Computed properties of TlInAsBr (Fmmm)

The starting structure is that of TlInTe2 (I4/mcm), with Te replaced by equal parts of As and Br in one ordered arrangement.

Method
Structure relaxed by PBEsol in the program GPAW. Also run on that structure: r2SCAN+rVV10 (VASP). Relaxed separately: the machine-learned potential PET-OMat-S.

Computing times, on virtual CPUs of a shared server
Method | k-points | One run
PBEsol (GPAW) | 7×7×7 | 2.9 min on 6 CPUs
r2SCAN+rVV10 (VASP) | 7×7×7 | not given
PET-OMat-S | n/a | under 1 s on 1 CPU
One run is the wall time to compute the 8-atom cell from scratch, at fixed geometry with those k-points, plus any analysis of its bands, orbitals and charges, which differs between methods.

The density of states is a broadened average over interpolated bands, and can be 20% or more from the value at the Fermi level itself. The formation energy's elemental references include the Br2 molecule.

Structure
The crystal is orthorhombic (Fmmm). Its primitive cell in POSCAR format:
TlInAsBr
1.0
7.9502 -0.0039 0
3.69 3.9629 3.5263
4.2602 -3.9668 3.5263
As Br In Tl
2 2 2 2
Direct
0.6872 0.3128 0.6872
0.3128 0.6872 0.3128
0.1761 0.1761 0.8239
0.8239 0.8239 0.1761
0.7132 0.2868 0.2868
0.2868 0.7132 0.7132
0.75 0.75 0.75
0.25 0.25 0.25

Properties
Property | PBEsol | PET-OMat-S | r2SCAN+rVV10
Formation energy (eV/atom) | −0.284 | −0.347 | n/a
Volume per atom (Å³) | 27.79 | 30.88 | n/a
Density of states at E_F (states/eV per atom) | 0.23 | n/a | 0.15

It has no band gap in PBEsol.

Stability
At 0 K, PET-OMat-S finds almost no stiffness against one strain.